TaNbRu2Cu4 (Pmm2)

TaNbRu2Cu4 was derived from TaNbRu2Co4 (Pmm2; itself made from TaCo3 by substitution) by replacing Co by Cu.

Structure relaxed by r2SCAN in the program VASP. Relaxed separately: the machine-learned potential MACE-MPA-0.

Computing times, on virtual CPUs of a shared AMD EPYC server
Method | k-points | One run
r2SCAN (VASP) | 11×11×6 | not given
r2SCAN (GPAW) | 11×11×6 | 12 min on 8 CPUs
r2SCAN-L (VASP) | 11×11×6 | not given
MACE-MPA-0 | n/a | under 1 s on 1 CPU
One run is the wall time to compute the 8-atom cell from scratch, at fixed geometry with those k-points, plus any analysis of its bands, orbitals and charges, which differs between methods.

The density of states is a broadened average over interpolated bands, and can be 20% or more from the value at the Fermi level itself.

{"space_group": "Pmm2 (No. 25)", "abc_angstrom": [3.641, 3.904, 7.682], "angles": [90, 90, 90], "sites": [["Cu", "1d", 0.5, 0.5, 0.0121], ["Cu", "1b", 0, 0.5, 0.7537], ["Cu", "1c", 0.5, 0, 0.2449], ["Cu", "1b", 0, 0.5, 0.2392], ["Nb", "1a", 0, 0, 0.5014], ["Ru", "1c", 0.5, 0, 0.7622], ["Ru", "1d", 0.5, 0.5, 0.495], ["Ta", "1a", 0, 0, 0.9914]]}

Method | Formation energy (eV/atom) | Volume per atom (Å³) | Bulk modulus (GPa) | Density of states at E_F (states/eV per atom)
r2SCAN | −0.001 | 13.65 | n/a | 0.65
MACE-MPA-0 | 0.030 | 13.88 | 190 | n/a

It has no band gap in r2SCAN, and the states at the Fermi level are mainly Cu d, Ru d and Nb d.

At 0 K, MACE-MPA-0 finds no imaginary vibration in a supercell of 32 atoms.